Relaxed structures: AlN

Hydrostatic pressure was applied to AlN. The atoms and the lattice relaxed at each pressure.

AlN (Fm-3m), at 1.5 GPa, relaxed in PBEsol (VASP):
{"group": "Fm-3m", "cell": {"a": 4.037}, "sites": [["Al", "4a", 0, 0, 0], ["N", "4b", 0, 0, 0.5]]}

AlN (Fm-3m), at 3 GPa, relaxed in PBEsol (VASP):
{"group": "Fm-3m", "cell": {"a": 4.03}, "sites": [["Al", "4a", 0, 0, 0], ["N", "4b", 0, 0, 0.5]]}

AlN (Fm-3m), at 6 GPa, relaxed in PBEsol (VASP):
{"group": "Fm-3m", "cell": {"a": 4.016}, "sites": [["Al", "4a", 0, 0, 0], ["N", "4b", 0, 0, 0.5]]}
